Computed properties of Cu4CrTe3Se (Cm)

This crystal was modelled from Cu4MnSe4 (I-42m) by replacing 75% of the Se by Te in an ordered pattern, then replacing Mn by Cr.

The geometry is from PBEsol (GPAW, 550 eV cutoff) under symmetry constraints. Values from the machine-learned potential MACE-MPA-0 follow a separate relaxation.

Computing times, on virtual CPUs of a shared Intel Xeon server
Method | k-points | One run
PBEsol (GPAW) | 6×6×7 | 4.4 min on 8 CPUs
r2SCAN (VASP) | 6×6×7 | not given
HSE06 (VASP) | 3×3×4 | not given
MACE-MPA-0 | n/a | under 1 s on 1 CPU
PBEsol+DMFT (w2dynamics) | 6×6×6 | not given
One run is the wall time to compute the 9-atom cell from scratch, at fixed geometry with those k-points, plus any analysis of its bands, orbitals and charges, which differs between methods. DMFT's k-points and times are for primitive cells, which can have fewer atoms, and one run covers its bands and all the iterations of its loop.

The density of states is a broadened average over interpolated bands, and can be 20% or more from the value at the Fermi level itself. The spins were started parallel, and another order may lie lower.

Property | Method and value
Formation energy (eV/atom) | MACE-MPA-0 gives −0.103
Spin moment per atom (μB) | PBEsol gives 0.22
Volume per atom (Å³) | PBEsol gives 21.48, MACE-MPA-0 gives 22.98
Bulk modulus (GPa) | MACE-MPA-0 gives 49
Density of states at E_F (states/eV per atom) | PBEsol gives 0.43

It has no band gap in PBEsol, and the states at the Fermi level are mainly Cr d and Cu d. Dynamical mean-field theory (PBEsol+DMFT in w2dynamics; U = 4.5 eV and J = 0.7 eV on Cr d; a static U of 3 eV on Se p and 2 eV on Te p) describes the paramagnet at 600 K. Such results depend on U and J, and some true Mott insulators stay metals. The paramagnet is a bad metal, in which d electrons of Cr scatter too strongly to form quasiparticles, so it has no mass enhancement. It has unscreened d moments of up to 3.3 μB.

At 0 K, MACE-MPA-0 finds no imaginary vibration in a supercell of 72 atoms.

The crystal is monoclinic, Cm (No. 8), with a = 8.063 Å, b = 8.167 Å, c = 7.065 Å, β = 123.8°. Its sites are Cr 2a (0.998, 0, 0.003); Cu 4b (0.251, 0.257, 0.011), 2a (0.220, 0, 0.465), 2a (0.778, 0, 0.519); Te 4b (0.373, 0.240, 0.748), 2a (0.389, 0, 0.255); Se 2a (0.867, 0, 0.241).